AuGaSTe (R3m)

This crystal was derived from AuAlSTe (R3m; itself made from ZnTe by substitution) by replacing Al by Ga.

GPAW relaxed the cell in PBE+D3(BJ), with GPAW's PBE PAW data sets, plane waves to 550 eV, Gaussian smearing of 0.1 eV, D3(BJ) dispersion.

Computing times, on virtual CPUs of a shared server
Method | k-points | One run
PBE+D3(BJ) (GPAW) | 11×11×11 | 3 min on 8 CPUs
r2SCAN+rVV10 (VASP) | 11×11×11 | not given
One run is the wall time to compute the 4-atom cell from scratch, at fixed geometry with those k-points, plus any analysis of its bands, orbitals and charges, which differs between methods.

A machine-learned potential finds that this structure, once disturbed, distorts and gains at least 55 meV per atom. The density of states is a broadened average over interpolated bands, and can be 20% or more from the value at the Fermi level itself. The formation energy's elemental references include the S8 molecule.

Method | Formation energy (eV/atom) | Volume per atom (Å³) | Density of states at E_F (states/eV per atom)
PBE+D3(BJ) | −0.218 | 25.67 | 0.13

It has no band gap in PBE+D3(BJ).

Trigonal, R3m (No. 160, hexagonal axes), with a = 4.207 Å, c = 20.090 Å
Ga 3a (0, 0, 0.7331)
S 3a (0, 0, 0.6203)
Te 3a (0, 0, 0.1250)
Au 3a (0, 0, 0.2716)